Relaxed structures: CsBr

Biaxial strain was applied to CsBr in the (001) plane. Positive strain is tensile. The atoms and the rest of the lattice relaxed, so that the only stress is the imposed one.

CsBr (Fm-3m), -1.5% biaxial strain in the (001) plane, relaxed in PBE (Quantum ESPRESSO):
{"group": "I4/mmm", "cell": {"a": 5.145, "c": 7.424}, "sites": [["Br", "2b", 0, 0, 0.5], ["Cs", "2a", 0, 0, 0]]}

CsBr (Fm-3m), -3% biaxial strain in the (001) plane, relaxed in PBE (Quantum ESPRESSO):
{"group": "I4/mmm", "cell": {"a": 5.067, "c": 7.464}, "sites": [["Br", "2b", 0, 0, 0.5], ["Cs", "2a", 0, 0, 0]]}

CsBr (Fm-3m), -4.5% biaxial strain in the (001) plane, relaxed in PBE (Quantum ESPRESSO):
{"group": "I4/mmm", "cell": {"a": 4.988, "c": 7.506}, "sites": [["Br", "2b", 0, 0, 0.5], ["Cs", "2a", 0, 0, 0]]}

CsBr (Fm-3m), -4.5% biaxial strain in the (001) plane, other dimensions held, relaxed in PBE (Quantum ESPRESSO):
{"group": "I4/mmm", "cell": {"a": 4.988, "c": 7.387}, "sites": [["Br", "2b", 0, 0, 0.5], ["Cs", "2a", 0, 0, 0]]}
